Monoclinic PbMg4Te2SSe2 from first principles

This crystal was derived from PbCd4S3Se2 (C2/m; itself made from CdS by substitution) by replacing Cd by Mg, then replacing 66.7% of the S by Te in an ordered pattern.

The geometry is from PBEsol (420 eV cutoff) under symmetry constraints. Single-point runs followed with the hybrid HSE06. Values from the machine-learned potential PET-OMAD-S follow a separate relaxation.

Computing times, on virtual CPUs of a shared Intel Xeon server
Method | k-points | One run
PBEsol | 7×7×7 | 4.4 min on 1 CPU
r2SCAN | 7×7×7 | 3.7 min on 1 CPU
HSE06 | 4×4×4 | 2 min on 2 CPUs
PET-OMAD-S | n/a | under 1 s on 1 CPU
One run is the wall time to compute the 10-atom cell from scratch, at fixed geometry with those k-points, plus any analysis of its bands, orbitals and charges, which differs between methods.

Spin-orbit coupling is left out of the properties listed below, though the crystal holds Pb and Te. The formation energy's elemental references include the S8 molecule.

The crystal is monoclinic (Cm). Its primitive cell in extended XYZ format, in Å:
10
Lattice="0 -4.0377 0 -6.7361 2.0189 0.0022 -1.8343 2.0189 -8.6307" pbc="T T T"
Te -2.293 0 -5.249
Te -6.718 -2.019 -0.001
S -6.351 0 -3.354
Se -5.55 2.019 -7.03
Se -3.056 -2.019 -1.609
Mg -1.183 0 -2.579
Mg -7.082 0 -5.964
Mg -3.792 0 -7.8
Mg -4.856 0 -1.007
Pb -4.423 2.019 -4.233

Property | PBEsol | HSE06 | PET-OMAD-S
Band gap (eV) | 1.33 | 2.03 | n/a
Formation energy (eV/atom) | −0.940 | n/a | −0.939
Volume per atom (Å³) | 23.48 | n/a | 23.42
Mean static permittivity | 31.6 | n/a | n/a

In PBEsol the gap is indirect; the valence edge is mainly Te p. The hybrid DD-r2SCANH in a DFT program has no result, as it needs a permittivity, and no sound one was reached.

At 0 K, PBEsol finds no imaginary vibration at the zone centre. Its PBEsol energy of mixing from PbMg4S3Se2 and PbMg4Te3Se2 in the C2/m structure is +23 meV/atom.